Relaxed structures: Ca4Bi2O

In Ca4Bi2O, every Bi atom was replaced by As or Sb. Each began in the structure of Ca4Bi2O, and the atoms and the lattice relaxed within its symmetry.

Ca4As2O (I4/mmm), relaxed in r2SCAN (our DFT code):
{"group": "I4/mmm", "cell": {"a": 4.535, "c": 15.389}, "sites": [["As", "4e", 0, 0, 0.363], ["Ca", "4c", 0, 0.5, 0], ["Ca", "4e", 0, 0, 0.1713], ["O", "2a", 0, 0, 0]]}

Ca4Sb2O (I4/mmm), relaxed in HSE06 (our DFT code):
{"group": "I4/mmm", "cell": {"a": 4.686, "c": 16.32}, "sites": [["Ca", "4c", 0, 0.5, 0], ["Ca", "4e", 0, 0, 0.1654], ["O", "2a", 0, 0, 0], ["Sb", "4e", 0, 0, 0.3608]]}

Ca4Sb2O (I4/mmm), relaxed in r2SCAN (our DFT code):
{"group": "I4/mmm", "cell": {"a": 4.685, "c": 16.284}, "sites": [["Ca", "4c", 0, 0.5, 0], ["Ca", "4e", 0, 0, 0.1651], ["O", "2a", 0, 0, 0], ["Sb", "4e", 0, 0, 0.3608]]}

Ca4Sb2O (I4/mmm), relaxed in LDA (SIESTA):
{"group": "I4/mmm", "cell": {"a": 4.592, "c": 15.843}, "sites": [["Ca", "4c", 0, 0.5, 0], ["Ca", "4e", 0, 0, 0.1632], ["O", "2a", 0, 0, 0], ["Sb", "4e", 0, 0, 0.3598]]}

Ca4Sb2O (I4/mmm), held on the lattice of Ca4Bi2O, relaxed in HSE06 (our DFT code):
{"group": "I4/mmm", "cell": {"a": 4.738, "c": 16.555}, "sites": [["Ca", "4c", 0, 0.5, 0], ["Ca", "4e", 0, 0, 0.1653], ["O", "2a", 0, 0, 0], ["Sb", "4e", 0, 0, 0.3614]]}

Ca4Sb2O (I4/mmm), held on the lattice of Ca4Bi2O, relaxed in r2SCAN (our DFT code):
{"group": "I4/mmm", "cell": {"a": 4.736, "c": 16.511}, "sites": [["Ca", "4c", 0, 0.5, 0], ["Ca", "4e", 0, 0, 0.165], ["O", "2a", 0, 0, 0], ["Sb", "4e", 0, 0, 0.3614]]}

Ca4Sb2O (I4/mmm), held on the lattice of Ca4Bi2O, relaxed in LDA (SIESTA):
{"group": "I4/mmm", "cell": {"a": 4.644, "c": 16.048}, "sites": [["Ca", "4c", 0, 0.5, 0], ["Ca", "4e", 0, 0, 0.1629], ["O", "2a", 0, 0, 0], ["Sb", "4e", 0, 0, 0.3605]]}
